Relaxed structures: La2AlSi

The outermost plane of La on both faces of a (110) film of La2AlSi was replaced by Y, Ce or Nd. The film has 24 atoms in its cell. They relaxed, at the in-plane lattice that an earlier step gave it.

A (110) film of La2AlSi, about 10 Å thick (on the ordered crystal's own axes), relaxed in PBEsol:
24
Lattice="8.8794 0.0002 0 -1.9934 7.1187 0 0 0 22.7342" pbc="T T F"
La 4.062 0.998 6.687
Si 6.956 1.041 7.189
Al 5.837 3.193 7.76
La 0.136 3.034 8.012
La 6.967 6.182 8.089
Al 1.26 5.927 8.563
Si 2.272 0.995 9.292
La 3.457 3.861 9.707
La 5.59 0.739 9.876
Si 6.75 3.624 10.094
Al 5.777 5.705 11.023
La -0.076 1.588 11.337
La 0.076 5.412 11.398
Al 3.103 1.296 11.711
Si 2.129 3.377 12.64
La 3.289 6.262 12.858
La 5.422 3.14 13.027
Si 6.608 6.006 13.442
Al 7.62 1.074 14.172
La 1.913 0.819 14.646
La -0.136 3.967 14.723
Al 3.042 3.807 14.975
Si 1.924 5.96 15.546
La 4.818 6.003 16.047

A (110) film of La2AlSi, about 10 Å thick (on the ordered crystal's own axes), relaxed in r2SCAN:
24
Lattice="8.8794 0.0002 0 -1.9934 7.1187 0 0 0 22.7342" pbc="T T F"
La 3.996 1.018 6.526
Si 6.888 1.072 6.998
Al 5.804 3.2 7.671
La 0.098 3.05 7.838
La 6.892 6.206 8.004
Al 1.206 5.955 8.448
Si 2.226 1.005 9.259
La 3.437 3.867 9.669
La 5.567 0.724 9.779
Si 6.727 3.622 10.025
Al 5.772 5.693 11.041
La 0.083 5.401 11.339
La -0.083 1.599 11.395
Al 3.108 1.307 11.693
Si 2.153 3.379 12.709
La 3.313 6.277 12.955
La 5.443 3.133 13.065
Si 6.654 5.995 13.476
Al 7.673 1.046 14.287
La 1.988 0.795 14.731
La -0.098 3.95 14.896
Al 3.076 3.8 15.063
Si 1.992 5.928 15.737
La 4.884 5.983 16.208

A (110) film of La2AlSi, about 10 Å thick (on the ordered crystal's own axes), with Y for the outermost La, relaxed in PBEsol:
24
Lattice="8.8794 0.0002 0 -1.9934 7.1187 0 0 0 22.3607" pbc="T T F"
Y 4.027 1.064 6.71
Si 6.867 1.044 6.956
Al 5.81 3.206 7.569
La 0.097 2.992 7.805
La 6.932 6.203 7.868
Al 1.238 5.915 8.314
Si 2.255 0.972 9.134
La 3.432 3.843 9.521
La 5.588 0.726 9.699
Si 6.744 3.615 9.897
Al 5.775 5.704 10.816
La -0.076 1.591 11.195
La 0.076 5.409 11.165
Al 3.105 1.296 11.545
Si 2.135 3.386 12.463
La 3.291 6.275 12.662
La 5.448 3.158 12.84
Si 6.625 6.028 13.227
Al 7.642 1.085 14.047
La 1.947 0.798 14.492
La -0.097 4.009 14.556
Al 3.069 3.795 14.792
Si 2.012 5.956 15.404
Y 4.852 5.936 15.65

A (110) film of La2AlSi, about 10 Å thick (on the ordered crystal's own axes), with Y for the outermost La, relaxed in r2SCAN:
24
Lattice="8.8794 0.0002 0 -1.9934 7.1187 0 0 0 22.3607" pbc="T T F"
Y 3.984 1.054 6.577
Si 6.815 1.068 6.785
Al 5.783 3.205 7.48
La 0.07 3.015 7.62
La 6.871 6.219 7.787
Al 1.193 5.938 8.235
Si 2.222 0.989 9.091
La 3.422 3.849 9.481
La 5.572 0.713 9.618
Si 6.726 3.616 9.829
Al 5.776 5.693 10.834
La 0.081 5.398 11.128
La -0.08 1.603 11.232
Al 3.103 1.308 11.527
Si 2.153 3.384 12.532
La 3.307 6.288 12.743
La 5.457 3.151 12.88
Si 6.658 6.012 13.269
Al 7.686 1.063 14.126
La 2.008 0.782 14.574
La -0.07 3.986 14.741
Al 3.097 3.796 14.88
Si 2.065 5.932 15.575
Y 4.896 5.947 15.784

A (110) film of La2AlSi, about 10 Å thick (on the ordered crystal's own axes), with Ce for the outermost La, spin-polarized, relaxed in PBEsol:
24
Lattice="8.8794 0.0002 0 -1.9934 7.1187 0 0 0 22.3607" pbc="T T F"
Ce 4.058 1.037 6.594
Si 6.909 1.057 6.956
Al 5.823 3.211 7.581
La 0.125 3.019 7.83
La 6.942 6.204 7.896
Al 1.239 5.927 8.336
Si 2.275 0.999 9.108
La 3.445 3.864 9.529
La 5.579 0.732 9.667
Si 6.752 3.622 9.91
Al 5.773 5.708 10.828
La -0.076 1.587 11.167
La 0.076 5.413 11.194
Al 3.106 1.292 11.533
Si 2.127 3.378 12.451
La 3.301 6.268 12.694
La 5.434 3.137 12.831
Si 6.604 6.002 13.252
Al 7.64 1.073 14.025
La 1.937 0.797 14.465
La -0.125 3.982 14.53
Al 3.057 3.79 14.78
Si 1.971 5.943 15.405
Ce 4.822 5.964 15.767
